Relaxed structures: Ga3Al5N4P4

One point defect at a time was put into Ga3Al5N4P4: N vacancy (next to 2 Al and 2 Ga); P vacancy (site 1 of 4); Ga vacancy (next to 3 N). The perfect cell has 32 atoms. Its lattice was held, and the atoms relaxed.

A neutral N vacancy (next to 2 Al and 2 Ga) in Ga3Al5N4P4 (Pm), 32-atom cell, relaxed in r2SCAN:
31
Lattice="0 -6.9655 0 -6.1507 -3.4827 0.0028 0.0054 -3.4827 -11.3603" pbc="T T T"
Al -0.324 -5.224 -11.151
Al -2.854 -10.41 -11.057
Al -0.28 -8.707 -11.117
Al -2.854 -7.004 -11.057
N -2.115 -5.224 -10.472
P -5.138 -10.429 -10.387
N -2.06 -8.707 -10.439
P -5.138 -6.985 -10.387
Al -2.408 -5.224 -8.594
Al -2.041 -8.707 -8.478
Ga -5.65 -10.413 -8.116
Ga -5.65 -7.001 -8.116
N -2.663 -10.473 -7.913
N -2.663 -6.941 -7.913
N -0.257 -8.707 -7.73
Al -0.09 -5.224 -6.065
Ga -2.772 -6.945 -5.977
Ga -2.772 -3.504 -5.977
Al -0.203 -8.707 -5.86
N -1.86 -5.224 -5.318
P -4.978 -10.457 -5.176
N -1.974 -8.707 -5.234
P -4.978 -6.956 -5.176
Ga -2.063 -8.707 -3.265
Ga -1.935 -5.224 -3.322
Al -5.031 -10.461 -2.844
Al -5.031 -6.953 -2.844
P -2.915 -6.927 -2.114
P -0.028 -5.224 -2.068
P -2.915 -3.522 -2.114
P -0.093 -1.741 -2.104

A neutral N vacancy (next to 2 Al and 2 Ga) in Ga3Al5N4P4 (Pm), 32-atom cell, relaxed in PBEsol:
31
Lattice="0 -6.9439 0 -6.1382 -3.472 0.0088 0.0165 -3.472 -11.3691" pbc="T T T"
Al -2.828 -10.383 -11.07
Al -0.279 -8.68 -11.108
Al -2.828 -6.977 -11.07
Al -0.321 -5.208 -11.132
P -5.099 -10.398 -10.43
N -2.056 -8.68 -10.427
P -5.099 -6.961 -10.43
N -2.107 -5.208 -10.447
Al -2.381 -5.208 -8.559
Al -2.042 -8.68 -8.474
Ga -5.285 -10.422 -8.108
Ga -5.285 -6.938 -8.108
N -2.888 -10.424 -7.909
N -2.888 -6.936 -7.909
N -0.206 -8.68 -7.768
Al -0.101 -5.208 -6.16
Al -0.208 -8.68 -5.89
Ga -2.816 -6.926 -5.948
Ga -2.816 -3.49 -5.948
N -1.876 -5.208 -5.362
N -1.992 -8.68 -5.262
P -5.01 -10.41 -5.143
P -5.01 -6.95 -5.143
Ga -1.898 -5.208 -3.371
Ga -2.073 -8.68 -3.295
Al -5.018 -10.443 -2.812
Al -5.018 -6.917 -2.812
P -2.885 -6.887 -2.12
P -0.035 -5.208 -2.052
P -2.885 -3.529 -2.12
P -0.136 -1.736 -2.08

A neutral P vacancy (site 1 of 4) in Ga3Al5N4P4 (Pm), 32-atom cell, spin-polarized, relaxed in r2SCAN:
31
Lattice="0 -6.9655 0 -6.1507 -3.4827 0.0028 0.0054 -3.4827 -11.3603" pbc="T T T"
Al -2.863 -10.448 -11.026
Al -0.299 -8.982 -11.039
Al -2.606 -6.965 -11.049
Al -0.299 -4.949 -11.039
P -5.189 -10.448 -10.534
N -2.104 -8.705 -10.405
N -2.104 -5.226 -10.405
Ga -5.329 -6.965 -8.557
Al -2.069 -8.697 -8.448
Al -2.069 -5.234 -8.448
Ga -5.269 -10.448 -8.246
N -2.912 -10.448 -7.896
N -2.779 -6.965 -7.891
N -0.182 -8.726 -7.849
N -0.182 -5.205 -7.849
Al -0.211 -8.744 -5.959
Al -0.211 -5.187 -5.959
Ga -2.856 -6.965 -5.944
Ga -2.863 -3.483 -5.93
P -5.083 -10.448 -5.205
N -1.975 -8.721 -5.246
N -1.975 -5.21 -5.246
P -5.048 -6.965 -5.128
Ga -2.02 -8.7 -3.255
Ga -2.02 -5.231 -3.255
Al -5.094 -10.448 -2.878
Al -5.089 -6.965 -2.801
P -2.962 -6.965 -2.095
P -2.984 -3.483 -2.072
P -0.089 -5.243 -2.012
P -0.089 -1.723 -2.012

A neutral P vacancy (site 1 of 4) in Ga3Al5N4P4 (Pm), 32-atom cell, spin-polarized, relaxed in PBEsol:
31
Lattice="0 -6.9439 0 -6.1382 -3.472 0.0088 0.0165 -3.472 -11.3691" pbc="T T T"
Al -2.494 -6.944 -11.108
Al -2.821 -10.416 -11.048
Al -0.238 -8.985 -11.004
Al -0.238 -4.903 -11.004
P -5.147 -10.416 -10.554
N -2.065 -8.688 -10.414
N -2.065 -5.2 -10.414
Al -2.074 -8.67 -8.46
Ga -5.232 -6.944 -8.495
Al -2.074 -5.218 -8.46
Ga -5.23 -10.416 -8.256
N -2.934 -10.416 -7.904
N -0.18 -8.672 -7.86
N -2.888 -6.944 -7.922
N -0.18 -5.216 -7.86
Al -0.214 -8.701 -5.969
Ga -2.875 -6.944 -5.951
Al -0.214 -5.186 -5.969
Ga -2.861 -3.472 -5.934
N -1.985 -8.684 -5.267
N -1.985 -5.204 -5.267
P -5.064 -10.416 -5.176
P -5.057 -6.944 -5.116
Ga -2.013 -8.671 -3.283
Ga -2.013 -5.217 -3.283
Al -5.095 -10.416 -2.851
Al -5.087 -6.944 -2.782
P -2.948 -6.944 -2.101
P -2.966 -3.472 -2.091
P -0.115 -5.223 -1.979
P -0.115 -1.721 -1.979

A neutral Ga vacancy (next to 3 N) in Ga3Al5N4P4 (Pm), 32-atom cell, relaxed in r2SCAN (doubtful: the result may have an error that comes from the set-up or the analysis):
31
Lattice="0 -6.9655 0 -6.1507 -3.4827 0.0028 0.0054 -3.4827 -11.3603" pbc="T T T"
Al -0.384 -8.686 -11.173
Al -0.384 -5.245 -11.173
Al -2.834 -10.448 -10.985
P -5.134 -10.448 -10.484
P -5.209 -6.965 -10.535
N -2.07 -8.779 -10.403
Al -2.887 -6.965 -10.39
N -2.07 -5.152 -10.403
Al -2.061 -8.729 -8.427
N -2.943 -6.965 -8.431
Al -2.061 -5.202 -8.427
Ga -5.264 -10.448 -8.179
Ga -5.158 -6.965 -8.196
N -2.962 -10.448 -7.887
N -0.175 -8.697 -7.774
N -0.175 -5.234 -7.774
Al -0.259 -8.782 -5.91
Al -0.259 -5.149 -5.91
Ga -2.878 -3.483 -5.923
P -4.752 -6.965 -5.396
N -1.92 -8.951 -5.191
N -1.92 -4.98 -5.191
P -5.086 -10.448 -5.135
Ga -2.059 -8.785 -3.357
Ga -2.059 -5.146 -3.357
Al -5.02 -6.965 -3.113
Al -5.009 -10.448 -2.826
P -2.93 -6.965 -2.116
P -0.093 -5.177 -2.128
P -0.093 -1.789 -2.128
P -2.929 -3.483 -1.912

A neutral Ga vacancy (next to 3 N) in Ga3Al5N4P4 (Pm), 32-atom cell, relaxed in PBEsol (doubtful: the result may have an error that comes from the set-up or the analysis):
31
Lattice="0 -6.9439 0 -6.1382 -3.472 0.0088 0.0165 -3.472 -11.3691" pbc="T T T"
Al -0.396 -8.649 -11.195
Al -0.396 -5.239 -11.195
Al -2.823 -10.416 -10.983
P -5.199 -6.944 -10.566
P -5.12 -10.416 -10.486
N -2.071 -8.749 -10.396
Al -2.881 -6.944 -10.396
N -2.071 -5.139 -10.396
Al -2.054 -8.7 -8.416
N -2.954 -6.944 -8.428
Al -2.054 -5.188 -8.416
Ga -5.222 -10.416 -8.171
Ga -5.144 -6.944 -8.216
N -2.977 -10.416 -7.892
N -0.155 -8.678 -7.778
N -0.155 -5.21 -7.778
Al -0.236 -8.773 -5.902
Al -0.236 -5.115 -5.902
Ga -2.874 -3.472 -5.926
P -4.671 -6.944 -5.404
N -1.923 -8.908 -5.216
N -1.923 -4.98 -5.216
P -5.064 -10.416 -5.108
Ga -2.064 -8.754 -3.38
Ga -2.064 -5.134 -3.38
Al -4.996 -6.944 -3.125
Al -4.964 -10.416 -2.788
P -2.906 -6.944 -2.103
P -0.103 -5.156 -2.138
P -0.103 -1.788 -2.138
P -2.871 -3.472 -1.882
